Crystal record: TiVHf2S8 (P-3m1)

This crystal was modelled from TiVSn2S8 (P-3m1; itself made from SnS2 by substitution) by replacing Sn by Hf.

Method
r2SCAN+D3(BJ): meta-GGA DFT, gave the structure
HSE06+D3(BJ): hybrid DFT, at the r2SCAN+D3(BJ) geometry
rVV10: plane-wave DFT, relaxed for itself

Computing times, on virtual CPUs of a shared AMD EPYC server
Method | k-points | One run
r2SCAN+D3(BJ) | 10×10×1 | 1.9 min on 1 CPU
rVV10 | 10×10×1 | 74 s on 1 CPU
r2SCAN | 10×10×1 | 65 s on 1 CPU
HSE06+D3(BJ) | 10×10×1 | 2.1 min on 8 CPUs
PBEsol+DMFT (w2dynamics) | 12×12×2 | not given
One run is the wall time to compute the 12-atom cell from scratch, at fixed geometry with those k-points, plus any analysis of its bands, orbitals and charges, which differs between methods. DMFT's k-points and times are for primitive cells, which can have fewer atoms, and one run covers its bands and all the iterations of its loop.

The formation energy's elemental references include the S8 molecule. Bulk TiVHf2S8 was computed with parallel spins. At its relaxed geometry under rVV10, the lower of two antiparallel starts ends within 15 meV per magnetic atom, so the true order is left open.

Structure
{"space_group": "P-3m1 (No. 164)", "abc_angstrom": [3.499, 3.499, 22.994], "angles": [90, 90, 120], "sites": [["S", "2d", 0.3333, 0.6667, 0.0575], ["S", "2d", 0.6667, 0.3333, 0.1833], ["S", "2d", 0.3333, 0.6667, 0.3131], ["S", "2d", 0.6667, 0.3333, 0.4406], ["Ti", "1b", 0, 0, 0.5], ["V", "1a", 0, 0, 0], ["Hf", "2c", 0, 0, 0.2482]]}

Properties
Band gap (eV): r2SCAN+D3(BJ) gives 0.00, HSE06+D3(BJ) gives 0.27, rVV10 gives 0.00
Formation energy (eV/atom): r2SCAN+D3(BJ) gives −1.570, rVV10 gives −1.411
Spin moment per atom (μB): r2SCAN+D3(BJ) gives 0.08, HSE06+D3(BJ) gives 0.08, rVV10 gives 0.08
Volume per atom (Å³): r2SCAN+D3(BJ) gives 20.32, rVV10 gives 20.80

It has no band gap in r2SCAN+D3(BJ). Dynamical mean-field theory (PBEsol+DMFT in w2dynamics; U = 4.9 eV and J = 0.64 eV on V d; a static U of 3 eV on S p) describes the paramagnet at 600 K. Such results depend on U and J, and some true Mott insulators stay metals. The paramagnet is a metal whose quasiparticles are damped, so its mass enhancement is rough. It has a mass enhancement of 1.8 and unscreened d moments of up to 0.9 μB.

Stability
At 0 K, rVV10 finds it unstable, with imaginary vibration at the zone centre (down to 157i cm⁻¹).